Relaxed structures: TlGaTe2

In TlGaTe2, one Ga atom in 8 was replaced by Ge or Cd. All runs used one cell of 32 atoms, in which the atoms and the lattice relaxed.

Ge substituting for Ga in TlGaTe2 (I4/mcm), 1 in 8, relaxed in r2SCAN (VASP):
{"group": "I-4m2", "cell": {"a": 12.139, "c": 13.803}, "sites": [["Ga", "2a", 0, 0, 0], ["Ga", "2c", 0, 0.5, 0.25], ["Ga", "2d", 0, 0.5, 0.75], ["Ga", "4e", 0, 0, 0.2491], ["Ga", "4f", 0, 0.5, 0.0002], ["Ge", "2b", 0, 0, 0.5], ["Te", "8i", 0, 0.1667, 0.8751], ["Te", "8i", 0, 0.1698, 0.371], ["Te", "8i", 0, 0.3331, 0.126], ["Te", "8i", 0, 0.3334, 0.625], ["Tl", "8g", 0.2493, 0.2493, 0], ["Tl", "8h", 0.2497, 0.2503, 0.75]]}

Ge substituting for Ga in TlGaTe2 (I4/mcm), 1 in 8, relaxed in PBEsol (VASP):
{"group": "I-4m2", "cell": {"a": 11.788, "c": 13.567}, "sites": [["Ga", "2a", 0, 0, 0], ["Ga", "2c", 0, 0.5, 0.25], ["Ga", "2d", 0, 0.5, 0.75], ["Ga", "4e", 0, 0, 0.2488], ["Ga", "4f", 0, 0.5, 0.0004], ["Ge", "2b", 0, 0, 0.5], ["Te", "8i", 0, 0.174, 0.8751], ["Te", "8i", 0, 0.1764, 0.371], ["Te", "8i", 0, 0.3258, 0.1264], ["Te", "8i", 0, 0.3263, 0.6251], ["Tl", "8g", 0.2495, 0.2495, 0], ["Tl", "8h", 0.2492, 0.2508, 0.75]]}

Cd substituting for Ga in TlGaTe2 (I4/mcm), 1 in 8, relaxed in r2SCAN (VASP):
{"group": "I-4m2", "cell": {"a": 12.014, "c": 13.972}, "sites": [["Cd", "2b", 0, 0, 0.5], ["Ga", "2a", 0, 0, 0], ["Ga", "2c", 0, 0.5, 0.25], ["Ga", "2d", 0, 0.5, 0.75], ["Ga", "4e", 0, 0, 0.248], ["Ga", "4f", 0, 0.5, 0.501], ["Te", "8i", 0, 0.1684, 0.877], ["Te", "8i", 0, 0.1754, 0.3628], ["Te", "8i", 0, 0.3324, 0.6257], ["Te", "8i", 0, 0.3334, 0.1236], ["Tl", "8g", 0.245, 0.245, 0.5], ["Tl", "8h", 0.2466, 0.2534, 0.25]]}

Cd substituting for Ga in TlGaTe2 (I4/mcm), 1 in 8, relaxed in PBEsol (VASP):
{"group": "I-4m2", "cell": {"a": 11.667, "c": 13.732}, "sites": [["Cd", "2b", 0, 0, 0.5], ["Ga", "2a", 0, 0, 0], ["Ga", "2c", 0, 0.5, 0.25], ["Ga", "2d", 0, 0.5, 0.75], ["Ga", "4e", 0, 0, 0.2491], ["Ga", "4f", 0, 0.5, 0.5011], ["Te", "8i", 0, 0.1753, 0.8766], ["Te", "8i", 0, 0.1824, 0.3642], ["Te", "8i", 0, 0.3252, 0.626], ["Te", "8i", 0, 0.3263, 0.1235], ["Tl", "8g", 0.2454, 0.2454, 0.5], ["Tl", "8h", 0.2483, 0.2517, 0.25]]}
